Relaxed structures: CaMg2PAs

In CaMg2PAs, a fraction x of the Ca atoms was replaced by Sr. Every composition used one cell of 10 atoms with 2 of these sites, and the atoms and the lattice relaxed.

CaMg2PAs (Cm), relaxed in r2SCAN (our DFT code):
{"group": "Cm", "cell": {"a": 7.428, "b": 4.29, "c": 7.033, "beta": 90.0}, "sites": [["As", "2a", 0.1667, 0.5, 0.2546], ["Ca", "2a", 0, 0, 0.0009], ["Mg", "2a", 0.1667, 0.5, 0.6436], ["Mg", "2a", 0.3333, 0, 0.375], ["P", "2a", 0.3333, 0, 0.7502]]}

CaMg2PAs (Cm), relaxed in PBEsol (our DFT code):
{"group": "Cm", "cell": {"a": 7.402, "b": 4.275, "c": 6.95, "beta": 90.0}, "sites": [["As", "2a", 0.1667, 0.5, 0.2504], ["Ca", "2a", 0, 0, 0.0004], ["Mg", "2a", 0.1667, 0.5, 0.6448], ["Mg", "2a", 0.3333, 0, 0.3744], ["P", "2a", 0.3333, 0, 0.7542]]}

CaMg2PAs (Cm), relaxed in rev-vdW-DF2 (VASP):
{"group": "Cm", "cell": {"a": 7.427, "b": 4.29, "c": 6.998, "beta": 90.0}, "sites": [["As", "2a", 0.1667, 0.5, 0.2513], ["Ca", "2a", 0, 0, 0.0003], ["Mg", "2a", 0.1667, 0.5, 0.6446], ["Mg", "2a", 0.3333, 0, 0.3751], ["P", "2a", 0.3333, 0, 0.753]]}

CaMg2PAs (Cm), relaxed in MS1 (VASP):
{"group": "Cm", "cell": {"a": 7.452, "b": 4.305, "c": 7.082, "beta": 90.02}, "sites": [["As", "2a", 0.1667, 0.5, 0.2563], ["Ca", "2a", 0.4999, 0.5, 0.0006], ["Mg", "2a", 0.1667, 0.5, 0.6434], ["Mg", "2a", 0.3334, 0, 0.3759], ["P", "2a", 0.3333, 0, 0.7481]]}

CaMg2PAs (Cm), relaxed in vdW-DF (SIESTA):
{"group": "Cm", "cell": {"a": 7.559, "b": 4.366, "c": 7.149, "beta": 90.0}, "sites": [["As", "2a", "1/6", 0.5, 0.253], ["Ca", "2a", 0, 0, 0.0003], ["Mg", "2a", 0.1667, 0.5, 0.6439], ["Mg", "2a", 0.3333, 0, 0.3757], ["P", "2a", 0.3333, 0, 0.7514]]}

SrCaMg4P2As2 (Cm), relaxed in PBEsol (our DFT code):
{"group": "Cm", "cell": {"a": 16.052, "b": 4.31, "c": 7.455, "beta": 117.67}, "sites": [["As", "2a", 0.3709, 0, 0.7003], ["As", "2a", 0.3718, 0.5, 0.2088], ["Ca", "2a", 0.4998, 0, 0.4997], ["Mg", "2a", 0.1792, 0.5, 0.0121], ["Mg", "2a", 0.1794, 0, 0.513], ["Mg", "2a", 0.3107, 0.5, 0.4777], ["Mg", "2a", 0.3121, 0, 0.9786], ["P", "2a", 0.1259, 0, 0.7894], ["P", "2a", 0.126, 0.5, 0.2963], ["Sr", "2a", 0.4998, 0.5, 0.9996]]}

SrCaMg4P2As2 (Cm), relaxed in rev-vdW-DF2 (VASP):
{"group": "Cm", "cell": {"a": 16.151, "b": 4.325, "c": 7.483, "beta": 117.6}, "sites": [["As", "2a", 0.3704, 0, 0.6996], ["As", "2a", 0.3713, 0.5, 0.2086], ["Ca", "2a", 0.4999, 0, 0.4998], ["Mg", "2a", 0.1793, 0.5, 0.0122], ["Mg", "2a", 0.1795, 0, 0.5131], ["Mg", "2a", 0.3103, 0.5, 0.4774], ["Mg", "2a", 0.3118, 0, 0.9783], ["P", "2a", 0.1265, 0, 0.7899], ["P", "2a", 0.1267, 0.5, 0.2971], ["Sr", "2a", 0.4998, 0.5, 0.9997]]}

SrCaMg4P2As2 (Cm), relaxed in MS1 (VASP):
{"group": "Cm", "cell": {"a": 16.295, "b": 4.34, "c": 7.508, "beta": 117.44}, "sites": [["As", "2a", 0.1309, 0, 0.4678], ["As", "2a", 0.1316, 0.5, 0.9611], ["Ca", "2a", 0.0002, 0.5, 0.5002], ["Mg", "2a", 0.1886, 0.5, 0.355], ["Mg", "2a", 0.19, 0, 0.8571], ["Mg", "2a", 0.3199, 0.5, 0.1534], ["Mg", "2a", 0.3202, 0, 0.6532], ["P", "2a", 0.3712, 0.5, 0.5348], ["P", "2a", 0.3713, 0, 0.0414], ["Sr", "2a", 0.0004, 0, 0.0003]]}

SrCaMg4P2As2 (Cm), relaxed in vdW-DF (SIESTA):
{"group": "Cm", "cell": {"a": 16.487, "b": 4.404, "c": 7.621, "beta": 117.52}, "sites": [["As", "2a", 0.3697, 0, 0.699], ["As", "2a", 0.3707, 0.5, 0.2079], ["Ca", "2a", 0.4999, 0, 0.4999], ["Mg", "2a", 0.1798, 0, 0.5136], ["Mg", "2a", 0.1798, 0.5, 0.0123], ["Mg", "2a", 0.3099, 0.5, 0.4768], ["Mg", "2a", 0.3114, 0, 0.9779], ["P", "2a", 0.1272, 0, 0.7906], ["P", "2a", 0.1274, 0.5, 0.2978], ["Sr", "2a", 0.4999, 0.5, 0.9998]]}

SrMg2PAs (Cm), relaxed in r2SCAN (our DFT code):
{"group": "Cm", "cell": {"a": 7.543, "b": 4.356, "c": 7.338, "beta": 90.0}, "sites": [["As", "2a", 0.1667, 0.5, 0.2672], ["Mg", "2a", 0.1667, 0.5, 0.6371], ["Mg", "2a", 0.3333, 0, 0.3804], ["P", "2a", 0.3333, 0, 0.7389], ["Sr", "2a", 0, 0, 0.0008]]}

SrMg2PAs (Cm), relaxed in PBEsol (our DFT code):
{"group": "Cm", "cell": {"a": 7.509, "b": 4.337, "c": 7.253, "beta": 90.0}, "sites": [["As", "2a", 0.1667, 0.5, 0.2634], ["Mg", "2a", 0.1667, 0.5, 0.6385], ["Mg", "2a", 0.3333, 0, 0.3796], ["P", "2a", 0.3333, 0, 0.7425], ["Sr", "2a", 0, 0, 0.0004]]}

SrMg2PAs (Cm), relaxed in MS1 (VASP):
{"group": "Cm", "cell": {"a": 7.564, "b": 4.368, "c": 7.371, "beta": 90.0}, "sites": [["As", "2a", 0.1667, 0.5, 0.2681], ["Mg", "2a", 0.1667, 0.5, 0.6373], ["Mg", "2a", 0.3333, 0, 0.3809], ["P", "2a", 0.3333, 0, 0.7374], ["Sr", "2a", 0, 0, 0.0007]]}

SrMg2PAs (Cm), relaxed in vdW-DF (SIESTA):
{"group": "Cm", "cell": {"a": 7.682, "b": 4.437, "c": 7.458, "beta": 90.01}, "sites": [["As", "2a", 0.1667, 0.5, 0.2655], ["Mg", "2a", 0.1667, 0.5, 0.6374], ["Mg", "2a", 0.3333, 0, 0.3813], ["P", "2a", 0.3333, 0, 0.74], ["Sr", "2a", 0, 0, 0.0001]]}
